Relaxed structures: Mn3CuAu2Sn2

A uniaxial stress strained Mn3CuAu2Sn2 along [100]. Positive strain is tensile. Indices refer to the conventional cell of the ordered crystal (Amm2). The atoms and the rest of the lattice relaxed, so that the only stress is the imposed one.

Mn3CuAu2Sn2 (Amm2), spin-polarized, relaxed in PBE (VASP):
{"group": "Amm2", "cell": {"a": 4.503, "b": 5.86, "c": 10.29}, "sites": [["Au", "4d", 0, 0.2408, 0.9223], ["Cu", "2b", 0.5, 0, 0.8347], ["Mn", "2a", 0, 0, 0.1596], ["Mn", "4e", 0.5, 0.2354, 0.0845], ["Sn", "2a", 0, 0, 0.6668], ["Sn", "2b", 0.5, 0, 0.3253]]}

Mn3CuAu2Sn2 (Amm2), spin-polarized, relaxed in vdW-DF-C09 (SIESTA):
{"group": "Amm2", "cell": {"a": 4.439, "b": 5.682, "c": 10.188}, "sites": [["Au", "4d", 0, 0.2427, 0.9223], ["Cu", "2b", 0.5, 0, 0.8388], ["Mn", "2a", 0, 0, 0.1592], ["Mn", "4e", 0.5, 0.2347, 0.0836], ["Sn", "2a", 0, 0, 0.6675], ["Sn", "2b", 0.5, 0, 0.3227]]}

Mn3CuAu2Sn2 (Amm2), -1% uniaxial strain along [100], spin-polarized, relaxed in PBE (VASP):
{"group": "Amm2", "cell": {"a": 4.458, "b": 5.841, "c": 10.392}, "sites": [["Au", "4d", 0, 0.2416, 0.9231], ["Cu", "2b", 0.5, 0, 0.8354], ["Mn", "2a", 0, 0, 0.1587], ["Mn", "4e", 0.5, 0.2344, 0.0846], ["Sn", "2a", 0, 0, 0.6674], ["Sn", "2b", 0.5, 0, 0.3231]]}

Mn3CuAu2Sn2 (Amm2), -1% uniaxial strain along [100], spin-polarized, relaxed in vdW-DF-C09 (SIESTA):
{"group": "Amm2", "cell": {"a": 4.393, "b": 5.682, "c": 10.26}, "sites": [["Au", "4d", 0, 0.243, 0.9231], ["Cu", "2b", 0.5, 0, 0.8385], ["Mn", "2a", 0, 0, 0.1581], ["Mn", "4e", 0.5, 0.2337, 0.0839], ["Sn", "2a", 0, 0, 0.668], ["Sn", "2b", 0.5, 0, 0.3213]]}

Mn3CuAu2Sn2 (Amm2), +1% uniaxial strain along [100], spin-polarized, relaxed in PBE (VASP):
{"group": "Amm2", "cell": {"a": 4.549, "b": 5.895, "c": 10.172}, "sites": [["Au", "4d", 0, 0.2395, 0.9211], ["Cu", "2b", 0.5, 0, 0.8346], ["Mn", "2a", 0, 0, 0.1604], ["Mn", "4e", 0.5, 0.2365, 0.0846], ["Sn", "2a", 0, 0, 0.6656], ["Sn", "2b", 0.5, 0, 0.328]]}

Mn3CuAu2Sn2 (Amm2), +1% uniaxial strain along [100], spin-polarized, relaxed in vdW-DF-C09 (SIESTA):
{"group": "Amm2", "cell": {"a": 4.482, "b": 5.684, "c": 10.13}, "sites": [["Au", "4d", 0, 0.2425, 0.9218], ["Cu", "2b", 0.5, 0, 0.8383], ["Mn", "2a", 0, 0, 0.1598], ["Mn", "4e", 0.5, 0.2356, 0.0834], ["Sn", "2a", 0, 0, 0.6673], ["Sn", "2b", 0.5, 0, 0.324]]}

Mn3CuAu2Sn2 (Amm2), +2% uniaxial strain along [100], spin-polarized, relaxed in PBE (VASP):
{"group": "Amm2", "cell": {"a": 4.594, "b": 5.91, "c": 10.092}, "sites": [["Au", "4d", 0, 0.2388, 0.9204], ["Cu", "2b", 0.5, 0, 0.8346], ["Mn", "2a", 0, 0, 0.1611], ["Mn", "4e", 0.5, 0.2375, 0.0844], ["Sn", "2a", 0, 0, 0.665], ["Sn", "2b", 0.5, 0, 0.3298]]}

Mn3CuAu2Sn2 (Amm2), +2% uniaxial strain along [100], spin-polarized, relaxed in vdW-DF-C09 (SIESTA):
{"group": "Amm2", "cell": {"a": 4.526, "b": 5.687, "c": 10.064}, "sites": [["Au", "4d", 0, 0.2422, 0.9213], ["Cu", "2b", 0.5, 0, 0.8382], ["Mn", "2a", 0, 0, 0.1606], ["Mn", "4e", 0.5, 0.2369, 0.0831], ["Sn", "2a", 0, 0, 0.6668], ["Sn", "2b", 0.5, 0, 0.3255]]}

Mn3CuAu2Sn2 (Amm2), +2% uniaxial strain along [100], other dimensions held, spin-polarized, relaxed in PBE (VASP):
{"group": "Amm2", "cell": {"a": 4.594, "b": 5.863, "c": 10.286}, "sites": [["Au", "4d", 0, 0.2406, 0.9219], ["Cu", "2b", 0.5, 0, 0.8357], ["Mn", "2a", 0, 0, 0.1599], ["Mn", "4e", 0.5, 0.2373, 0.0835], ["Sn", "2a", 0, 0, 0.6668], ["Sn", "2b", 0.5, 0, 0.3268]]}

Mn3CuAu2Sn2 (Amm2), +2% uniaxial strain along [100], other dimensions held, spin-polarized, relaxed in vdW-DF-C09 (SIESTA):
{"group": "Amm2", "cell": {"a": 4.526, "b": 5.681, "c": 10.193}, "sites": [["Au", "4d", 0, 0.2427, 0.9221], ["Cu", "2b", 0.5, 0, 0.8393], ["Mn", "2a", 0, 0, 0.1601], ["Mn", "4e", 0.5, 0.2368, 0.0826], ["Sn", "2a", 0, 0, 0.6677], ["Sn", "2b", 0.5, 0, 0.3236]]}
